Relaxed structures: PdAgS4

One point defect at a time was put into PdAgS4: Pd vacancy; S-on-Pd antisite. The perfect cell has 24 atoms. Its lattice was held, and the atoms relaxed.

PdAgS4 (P2/c), relaxed in PBEsol:
{"group": "P2/c", "cell": {"a": 7.865, "b": 3.875, "c": 8.502, "beta": 120.62}, "sites": [["Ag", "2e", 0, 0.0443, 0.25], ["Pd", "2b", 0.5, 0.5, 0], ["S", "4g", 0.2234, 0.4115, 0.7149], ["S", "4g", 0.3004, 0.1318, 0.5515]]}

A neutral Pd vacancy in PdAgS4 (P2/c), 24-atom cell, relaxed in r2SCAN (doubtful: the cell's symmetry or starting geometry may have kept it from a lower structure):
{"group": "P-1", "cell": {"a": 7.899, "b": 8.106, "c": 9.257, "alpha": 115.96, "beta": 113.17, "gamma": 90.0}, "sites": [["Ag", "2i", 0.2458, 0.6055, 0.25], ["Ag", "2i", 0.271, 0.0984, 0.2616], ["Pd", "1b", 0, 0, 0.5], ["Pd", "2i", 0.4816, 0.7439, 0.9858], ["S", "2i", 0.0143, 0.2867, 0.1942], ["S", "2i", 0.0144, 0.1923, 0.7813], ["S", "2i", 0.2237, 0.6272, 0.5202], ["S", "2i", 0.2302, 0.8995, 0.9394], ["S", "2i", 0.2563, 0.3963, 0.9545], ["S", "2i", 0.266, 0.1832, 0.555], ["S", "2i", 0.4752, 0.6545, 0.7076], ["S", "2i", 0.4922, 0.8462, 0.2702]]}

A neutral Pd vacancy in PdAgS4 (P2/c), 24-atom cell, relaxed in PBEsol (doubtful: the cell's symmetry or starting geometry may have kept it from a lower structure):
{"group": "P-1", "cell": {"a": 7.749, "b": 7.865, "c": 9.002, "alpha": 113.12, "beta": 115.49, "gamma": 90.0}, "sites": [["Ag", "2i", 0.1032, 0.2454, 0.2502], ["Ag", "2i", 0.398, 0.7471, 0.7475], ["Pd", "1b", 0, 0, 0.5], ["Pd", "2i", 0.2516, 0.5075, 0.004], ["S", "2i", 0.098, 0.7613, 0.0517], ["S", "2i", 0.1511, 0.4962, 0.7164], ["S", "2i", 0.187, 0.0078, 0.7832], ["S", "2i", 0.2067, 0.2542, 0.5547], ["S", "2i", 0.313, 0.9983, 0.2135], ["S", "2i", 0.3372, 0.7665, 0.4662], ["S", "2i", 0.3381, 0.5136, 0.2874], ["S", "2i", 0.4052, 0.2513, 0.9513]]}

A neutral S-on-Pd antisite in PdAgS4 (P2/c), 24-atom cell, relaxed in r2SCAN (doubtful: the cell's symmetry or starting geometry may have kept it from a lower structure):
{"group": "P-1", "cell": {"a": 7.899, "b": 8.106, "c": 9.257, "alpha": 115.96, "beta": 113.17, "gamma": 90.0}, "sites": [["Ag", "2i", 0.2298, 0.5953, 0.2426], ["Ag", "2i", 0.2697, 0.101, 0.2624], ["Pd", "1b", 0, 0, 0.5], ["Pd", "2i", 0.4932, 0.7493, 0.9936], ["S", "1g", 0, 0.5, 0.5], ["S", "2i", 0.0003, 0.2957, 0.2135], ["S", "2i", 0.0137, 0.1874, 0.7832], ["S", "2i", 0.2403, 0.9041, 0.9443], ["S", "2i", 0.2517, 0.3967, 0.9513], ["S", "2i", 0.2552, 0.7046, 0.5574], ["S", "2i", 0.2676, 0.1849, 0.5554], ["S", "2i", 0.4872, 0.6486, 0.7145], ["S", "2i", 0.4916, 0.8418, 0.2702]]}

A neutral S-on-Pd antisite in PdAgS4 (P2/c), 24-atom cell, relaxed in PBEsol (doubtful: the cell's symmetry or starting geometry may have kept it from a lower structure):
{"group": "P-1", "cell": {"a": 7.749, "b": 7.865, "c": 9.002, "alpha": 113.12, "beta": 115.49, "gamma": 90.0}, "sites": [["Ag", "2i", 0.1103, 0.2569, 0.2556], ["Ag", "2i", 0.3911, 0.7568, 0.7487], ["Pd", "1b", 0, 0, 0.5], ["Pd", "2i", 0.2504, 0.5039, 0.0019], ["S", "1f", 0.5, 0, 0.5], ["S", "2i", 0.085, 0.7516, 0.0524], ["S", "2i", 0.1447, 0.4978, 0.7168], ["S", "2i", 0.185, 0.0146, 0.788], ["S", "2i", 0.2016, 0.2588, 0.554], ["S", "2i", 0.2839, 0.7454, 0.4413], ["S", "2i", 0.303, 0.9899, 0.2038], ["S", "2i", 0.3574, 0.513, 0.2875], ["S", "2i", 0.4089, 0.2525, 0.9515]]}
